Relaxed structures: Ba2YInSe5

Biaxial strain was applied to Ba2YInSe5 in the (001) plane. Positive strain is tensile. The atoms and the rest of the lattice relaxed, so that the only stress is the imposed one.

Ba2YInSe5 (Cmc21), relaxed in r2SCAN (VASP):
{"group": "Cmc2_1", "cell": {"a": 4.289, "b": 19.0, "c": 13.428}, "sites": [["Ba", "4a", 0, 0.1174, 0.1806], ["Ba", "4a", 0, 0.1321, 0.8139], ["In", "4a", 0, 0.4464, 0.936], ["Se", "4a", 0, 0.0507, 0.5486], ["Se", "4a", 0, 0.2909, 0.158], ["Se", "4a", 0, 0.3125, 0.8704], ["Se", "4a", 0, 0.3555, 0.5004], ["Se", "4a", 0, 0.4955, 0.2667], ["Y", "4a", 0, 0.2107, 0.5186]]}

Ba2YInSe5 (Cmc21), -1% biaxial strain in the (001) plane, relaxed in r2SCAN (VASP):
{"group": "Cmc2_1", "cell": {"a": 4.245, "b": 18.807, "c": 13.562}, "sites": [["Ba", "4a", 0, 0.1171, 0.1805], ["Ba", "4a", 0, 0.1339, 0.8149], ["In", "4a", 0, 0.4491, 0.9352], ["Se", "4a", 0, 0.0491, 0.5479], ["Se", "4a", 0, 0.2912, 0.1576], ["Se", "4a", 0, 0.3132, 0.8712], ["Se", "4a", 0, 0.3562, 0.5006], ["Se", "4a", 0, 0.4944, 0.2663], ["Y", "4a", 0, 0.21, 0.5187]]}

Ba2YInSe5 (Cmc21), -1% biaxial strain in the (001) plane, relaxed in PBEsol (VASP):
{"group": "Cmc2_1", "cell": {"a": 4.201, "b": 18.428, "c": 13.29}, "sites": [["Ba", "4a", 0, 0.1173, 0.1824], ["Ba", "4a", 0, 0.1345, 0.8136], ["In", "4a", 0, 0.4527, 0.9382], ["Se", "4a", 0, 0.0493, 0.5546], ["Se", "4a", 0, 0.2913, 0.1566], ["Se", "4a", 0, 0.3137, 0.8679], ["Se", "4a", 0, 0.359, 0.5003], ["Se", "4a", 0, 0.4932, 0.2634], ["Y", "4a", 0, 0.2104, 0.5161]]}

Ba2YInSe5 (Cmc21), -0.5% biaxial strain in the (001) plane, relaxed in r2SCAN (VASP):
{"group": "Cmc2_1", "cell": {"a": 4.267, "b": 18.902, "c": 13.496}, "sites": [["Ba", "4a", 0, 0.1173, 0.1805], ["Ba", "4a", 0, 0.133, 0.8144], ["In", "4a", 0, 0.4477, 0.9356], ["Se", "4a", 0, 0.0499, 0.5483], ["Se", "4a", 0, 0.291, 0.1578], ["Se", "4a", 0, 0.3129, 0.8708], ["Se", "4a", 0, 0.3559, 0.5005], ["Se", "4a", 0, 0.495, 0.2665], ["Y", "4a", 0, 0.2104, 0.5187]]}

Ba2YInSe5 (Cmc21), -0.5% biaxial strain in the (001) plane, relaxed in PBEsol (VASP):
{"group": "Cmc2_1", "cell": {"a": 4.223, "b": 18.521, "c": 13.224}, "sites": [["Ba", "4a", 0, 0.1174, 0.1823], ["Ba", "4a", 0, 0.1336, 0.8134], ["In", "4a", 0, 0.4509, 0.9384], ["Se", "4a", 0, 0.0498, 0.5547], ["Se", "4a", 0, 0.2913, 0.157], ["Se", "4a", 0, 0.3131, 0.8674], ["Se", "4a", 0, 0.3584, 0.5002], ["Se", "4a", 0, 0.4938, 0.2635], ["Y", "4a", 0, 0.2106, 0.5162]]}

Ba2YInSe5 (Cmc21), +0.5% biaxial strain in the (001) plane, relaxed in r2SCAN (VASP):
{"group": "Cmc2_1", "cell": {"a": 4.309, "b": 19.092, "c": 13.364}, "sites": [["Ba", "4a", 0, 0.1176, 0.1806], ["Ba", "4a", 0, 0.1312, 0.8134], ["In", "4a", 0, 0.4452, 0.9364], ["Se", "4a", 0, 0.0515, 0.5489], ["Se", "4a", 0, 0.2908, 0.1581], ["Se", "4a", 0, 0.3123, 0.87], ["Se", "4a", 0, 0.3551, 0.5002], ["Se", "4a", 0, 0.4961, 0.2669], ["Y", "4a", 0, 0.211, 0.5185]]}

Ba2YInSe5 (Cmc21), +0.5% biaxial strain in the (001) plane, relaxed in PBEsol (VASP):
{"group": "Cmc2_1", "cell": {"a": 4.265, "b": 18.707, "c": 13.094}, "sites": [["Ba", "4a", 0, 0.1176, 0.1821], ["Ba", "4a", 0, 0.1317, 0.8129], ["In", "4a", 0, 0.4478, 0.9387], ["Se", "4a", 0, 0.0511, 0.555], ["Se", "4a", 0, 0.2911, 0.1576], ["Se", "4a", 0, 0.3122, 0.8666], ["Se", "4a", 0, 0.3573, 0.5001], ["Se", "4a", 0, 0.4949, 0.2637], ["Y", "4a", 0, 0.2111, 0.5164]]}

Ba2YInSe5 (Cmc21), +1% biaxial strain in the (001) plane, relaxed in r2SCAN (VASP):
{"group": "Cmc2_1", "cell": {"a": 4.331, "b": 19.187, "c": 13.301}, "sites": [["Ba", "4a", 0, 0.1178, 0.1806], ["Ba", "4a", 0, 0.1303, 0.813], ["In", "4a", 0, 0.444, 0.9367], ["Se", "4a", 0, 0.0523, 0.5492], ["Se", "4a", 0, 0.2907, 0.1583], ["Se", "4a", 0, 0.312, 0.8696], ["Se", "4a", 0, 0.3547, 0.5001], ["Se", "4a", 0, 0.4967, 0.267], ["Y", "4a", 0, 0.2113, 0.5185]]}

Ba2YInSe5 (Cmc21), +1% biaxial strain in the (001) plane, relaxed in PBEsol (VASP):
{"group": "Cmc2_1", "cell": {"a": 4.286, "b": 18.8, "c": 13.03}, "sites": [["Ba", "4a", 0, 0.1177, 0.1821], ["Ba", "4a", 0, 0.1308, 0.8125], ["In", "4a", 0, 0.4463, 0.939], ["Se", "4a", 0, 0.0518, 0.5551], ["Se", "4a", 0, 0.291, 0.1579], ["Se", "4a", 0, 0.3118, 0.8662], ["Se", "4a", 0, 0.3569, 0.5001], ["Se", "4a", 0, 0.4954, 0.2638], ["Y", "4a", 0, 0.2114, 0.5165]]}

Ba2YInSe5 (Cmc21), +1% biaxial strain in the (001) plane, other dimensions held, relaxed in r2SCAN (VASP):
{"group": "Cmc2_1", "cell": {"a": 4.331, "b": 19.187, "c": 13.428}, "sites": [["Ba", "4a", 0, 0.1178, 0.1801], ["Ba", "4a", 0, 0.131, 0.8136], ["In", "4a", 0, 0.4443, 0.9359], ["Se", "4a", 0, 0.0519, 0.5477], ["Se", "4a", 0, 0.291, 0.1581], ["Se", "4a", 0, 0.312, 0.8708], ["Se", "4a", 0, 0.3544, 0.5003], ["Se", "4a", 0, 0.4965, 0.2675], ["Y", "4a", 0, 0.2109, 0.519]]}

Ba2YInSe5 (Cmc21), +1% biaxial strain in the (001) plane, other dimensions held, relaxed in PBEsol (VASP):
{"group": "Cmc2_1", "cell": {"a": 4.286, "b": 18.8, "c": 13.159}, "sites": [["Ba", "4a", 0, 0.1178, 0.1816], ["Ba", "4a", 0, 0.1315, 0.813], ["In", "4a", 0, 0.4468, 0.9383], ["Se", "4a", 0, 0.0514, 0.5538], ["Se", "4a", 0, 0.2912, 0.1575], ["Se", "4a", 0, 0.312, 0.8674], ["Se", "4a", 0, 0.3567, 0.5002], ["Se", "4a", 0, 0.4952, 0.2644], ["Y", "4a", 0, 0.2111, 0.5169]]}
